Ca2CoAl3O8 (P21)

The starting structure is that of SrAl2O4 (P21), with the Al on one of its sites replaced by Co, and Sr replaced by Ca.

Method
VASP relaxed the atoms and the lattice in PBE+U, with PBE PAW potentials (O, Al, Ca_pv, Co), a 520 eV cutoff, Gaussian smearing of 0.05 eV, U = 3.32 eV on Co d and 5×3×3 k-points along the computed cell's own vectors. r2SCAN was run once at that geometry, with no U, from the same starting spins. The spins are collinear and spin–orbit coupling is left out, so no moment has an orbital part. An atom's moment is the part within a sphere round it, so the atoms' moments needn't add up to the cell's. In a test, such moments on V to Ni lay typically 0.2 to 0.4 μB from measured ordered moments. In a test, a search of spin orders like the one below ended with antiparallel spins for three in four known antiferromagnets, and with parallel ones for seven in eight ferromagnets.

Computing times, on virtual CPUs of a shared server
Method | k-points | Work | Runs | Total CPU time
PBE+U (VASP) | 5×3×3 | 1 cell of 28 atoms, relaxed | 16 | 8.5 h
r2SCAN (VASP) | 5×3×3 | 1 cell of 28 atoms, fixed geometry | 1 | 96 min
A total includes any relaxation, mostly from another method's geometry, and further runs for band edges, spin states, other properties or references, whose cells and meshes can differ.

The PBE+U formation energy is against the pure elements, each relaxed by the same method but with no U on Co. It includes the fitted corrections of Wang et al. (2021) that the Materials Project uses: −0.687 eV for each O and −1.638 eV for each Co. In a test on known compounds, such values lay typically 0.05 eV per atom from measured enthalpies, and over 0.18 in one case of ten. It doesn't show whether the crystal is stable against other compounds.

Results
Property | Method and value
Net spin moment of the 28-atom cell | PBE+U gives 0.00 μB, r2SCAN gives 0.00 μB
Formation energy | PBE+U gives −3.037 eV/atom
Volume | PBE+U gives 13.42 Å³ per atom

In PBE+U the state given has antiparallel spins that cancel, and a gap at the computed k-points. Its spins started with sizes of 4 μB on Co. The crystal was first relaxed from a start with parallel spins, and one other pattern of signs was then tried at that geometry. That lay 2 meV per atom of Co below the first state, so it was relaxed in its turn and is the one given. The first had parallel spins, with a net moment of 8.00 μB for this cell. So small a difference leaves the true order open. The relaxation kept the symmetry of the atoms and their starting spins. Any distortions of under 0.02 Å were then averaged out.

Structure
The crystal is monoclinic (P21). Its 28-atom cell in fractional coordinates:
a, b, c = 5.159, 8.803, 8.311 Å; α, β, γ = 90°, 95.45°, 90°
O 0.6102 0.3962 0.9919
O 0.3898 0.8962 0.0081
O 0.8973 0.7262 0.4853
O 0.1027 0.2262 0.5147
O 0.9111 0.1641 0.1887
O 0.0889 0.6641 0.8113
O 0.9273 0.8024 0.1589
O 0.0727 0.3024 0.8411
O 0.9232 0.4848 0.2586
O 0.0768 0.9848 0.7414
O 0.3582 0.9908 0.3556
O 0.6418 0.4908 0.6444
O 0.5569 0.1504 0.7448
O 0.4431 0.6504 0.2552
O 0.4214 0.3121 0.2792
O 0.5786 0.8121 0.7208
Al 0.8004 0.668 0.6753
Al 0.1996 0.168 0.3247
Al 0.2104 0.1693 0.7145
Al 0.7896 0.6693 0.2855
Al 0.716 0.3303 0.1898
Al 0.284 0.8304 0.8102
Ca 0.2018 0.4907 0.0274
Ca 0.7982 0.9907 0.9726
Ca 0.2699 0.49 0.4625
Ca 0.7301 0.99 0.5375
Co 0.7143 0.3406 0.7956
Co 0.2857 0.8406 0.2044

Spin moments in μB, in the same order of atoms:
PBE+U: 0.20 −0.20 0.00 0.00 0.00 0.00 −0.17 0.17 0.00 0.00 −0.17 0.17 0.15 −0.15 0.00 0.00 0.00 0.00 0.00 0.00 0.00 0.00 0.01 −0.01 0.00 0.00 3.03 −3.03
r2SCAN: 0.22 −0.22 0.00 0.00 0.00 0.00 −0.19 0.19 0.00 0.00 −0.19 0.19 0.17 −0.17 0.00 0.00 0.00 0.00 0.00 0.00 0.00 0.00 0.01 −0.01 0.00 0.00 2.98 −2.98